LiIrTe2 (P-3m1)

This crystal was built from NaIrS2 (P-3m1) by replacing Na by Li, then replacing S by Te.

How was it computed?
The geometry is from r2SCAN (our DFT code, 500 eV cutoff) under symmetry constraints. Single-point runs followed with the hybrid HSE06 (our DFT code) and RPA@r2SCAN (VASP). Values from PBEsol (VASP) follow a separate relaxation.

Computing times, on virtual CPUs of a shared AMD EPYC server
Method | k-points | One run
r2SCAN (our DFT code) | 8×8×5 | 20 s on 1 CPU
PBEsol (VASP) | 8×8×5 | not given
TASK (VASP) | 8×8×5 | not given
r2SCAN+D3(BJ)-ATM (our DFT code) | 8×8×5 | 12 s on 1 CPU
HSE06 (our DFT code) | 5×5×3 | 26 s on 1 CPU
RPA@r2SCAN (VASP) | n/a | not given
One run is the wall time to compute the 4-atom cell from scratch, at fixed geometry with those k-points, plus any analysis of its bands, orbitals and charges, which differs between methods. The RPA's time for a cell covers about twenty starts of its program, on the primitive cell and several k-meshes, which count as one run.

Spin-orbit coupling is left out of the properties listed below, though the crystal holds Ir and Te. The RPA's numerical error is about 5 meV per atom in a crystal with a clear gap and 15 in one without, or at times three times that, so it doesn't resolve smaller differences.

Where are the atoms?
The crystal is trigonal (P-3m1). Its primitive cell in POSCAR format:
LiIrTe2
1.0
4.1051 0 0
-2.0526 3.5551 0
0 0 6.0374
Li Te Ir
1 2 1
Direct
0 0 0
0.3333 0.6667 0.2863
0.6667 0.3333 0.7137
0 0 0.5

What does the calculation predict?
Property | Method and value
Band gap (eV) | r2SCAN gives 0.34, HSE06 gives 0.60, PBEsol gives 0.00
Formation energy (eV/atom) | r2SCAN gives −0.597, PBEsol gives −0.514, RPA@r2SCAN gives −0.587
Volume per atom (Å³) | r2SCAN gives 22.03, PBEsol gives 21.07
Bulk modulus (GPa) | PBEsol gives 55
Harmonic-mean hole mass (m_e) | r2SCAN gives 0.33
Shear modulus (GPa) | PBEsol gives 37
Debye temperature from elasticity (K) | PBEsol gives 243

In r2SCAN the valence edge is mainly Te p; the conduction edge is mainly Ir d and Te p. The machine-learned potential SevenNet-l3i5 disagrees on the shear modulus, giving 21 GPa.

What is known of its stability?
At 0 K, r2SCAN finds no imaginary vibration at the zone centre.